Relaxed structures: Ba2FeMoO6

In Ba2FeMoO6, every Fe atom was replaced by Mn or Co. Each began in the structure of Ba2FeMoO6, and the atoms and the lattice relaxed within its symmetry.

Ba2FeMoO6 (P4/mmm), spin-polarized, relaxed in PBEsol (VASP):
{"group": "P4/mmm", "cell": {"a": 3.964, "c": 8.253}, "sites": [["Ba", "2g", 0, 0, 0.2692], ["Fe", "1d", 0.5, 0.5, 0.5], ["Mo", "1c", 0.5, 0.5, 0], ["O", "2e", 0, 0.5, 0.5], ["O", "2f", 0, 0.5, 0], ["O", "2h", 0.5, 0.5, 0.2297]]}

Ba2MnMoO6 (P4/mmm), spin-polarized, relaxed in PBEsol (VASP):
{"group": "P4/mmm", "cell": {"a": 3.994, "c": 7.954}, "sites": [["Ba", "2g", 0, 0, 0.2665], ["Mn", "1d", 0.5, 0.5, 0.5], ["Mo", "1c", 0.5, 0.5, 0], ["O", "2e", 0, 0.5, 0.5], ["O", "2f", 0, 0.5, 0], ["O", "2h", 0.5, 0.5, 0.2439]]}
